Relaxed structures: MgZnO2

In MgZnO2, one Zn atom in 7 was replaced by Li, Ga or Au. All runs used one cell of 28 atoms, in which the atoms and the lattice relaxed.

Li substituting for Zn in MgZnO2 (R-3m), 1 in 7, relaxed in PBEsol (VASP):
{"group": "R-3", "cell": {"a": 7.923, "c": 14.576}, "sites": [["Li", "3b", 0, 0, 0.5], ["Mg", "3a", 0, 0, 0], ["Mg", "18f", 0.0472, 0.2362, 0.6654], ["O", "6c", 0, 0, 0.2513], ["O", "18f", 0.0479, 0.2424, 0.4136], ["O", "18f", 0.048, 0.2376, 0.9185], ["Zn", "18f", 0.0518, 0.2444, 0.1669]]}

Au substituting for Zn in MgZnO2 (R-3m), 1 in 7, spin-polarized, relaxed in PBEsol (VASP):
{"group": "P-1", "cell": {"a": 6.632, "b": 6.704, "c": 7.0, "alpha": 71.72, "beta": 73.59, "gamma": 73.2}, "sites": [["Au", "1d", 0.5, 0, 0], ["Mg", "1g", 0, 0.5, 0.5], ["Mg", "2i", 0.147, 0.781, 0.0733], ["Mg", "2i", 0.2854, 0.0735, 0.6505], ["Mg", "2i", 0.4254, 0.3506, 0.2214], ["O", "2i", 0.0446, 0.8167, 0.3793], ["O", "2i", 0.1055, 0.4626, 0.1882], ["O", "2i", 0.1699, 0.1109, 0.9538], ["O", "2i", 0.2466, 0.7539, 0.7634], ["O", "2i", 0.3224, 0.3949, 0.5344], ["O", "2i", 0.3731, 0.0424, 0.3626], ["O", "2i", 0.4695, 0.6637, 0.099], ["Zn", "2i", 0.0711, 0.1398, 0.2923], ["Zn", "2i", 0.2112, 0.4368, 0.8553], ["Zn", "2i", 0.3558, 0.7188, 0.4356]]}
